Relaxed structures: In3GaTe4

In In3GaTe4 at 0.5 GPa, every Te atom was replaced by S or Se. Each began in the structure of In3GaTe4, and the atoms and the lattice relaxed at 0.5 GPa within its symmetry.

In3GaTe4 (I422), at 0.5 GPa, relaxed in PBE (GPAW):
{"group": "I422", "cell": {"a": 8.374, "c": 7.138}, "sites": [["Ga", "2b", 0, 0, 0.5], ["In", "2a", 0, 0, 0], ["In", "4c", 0, 0.5, 0], ["Te", "8j", 0.1873, 0.3127, 0.25]]}

In3GaS4 (I422), at 0.5 GPa, relaxed in PBE (GPAW):
{"group": "I422", "cell": {"a": 7.711, "c": 6.597}, "sites": [["Ga", "2b", 0, 0, 0.5], ["In", "2a", 0, 0, 0], ["In", "4c", 0, 0.5, 0], ["S", "8j", 0.1731, 0.3269, 0.25]]}

In3GaSe4 (I422), at 0.5 GPa, relaxed in PBE (GPAW):
{"group": "I422", "cell": {"a": 7.973, "c": 6.798}, "sites": [["Ga", "2b", 0, 0, 0.5], ["In", "2a", 0, 0, 0], ["In", "4c", 0, 0.5, 0], ["Se", "8j", 0.1789, 0.3211, 0.25]]}
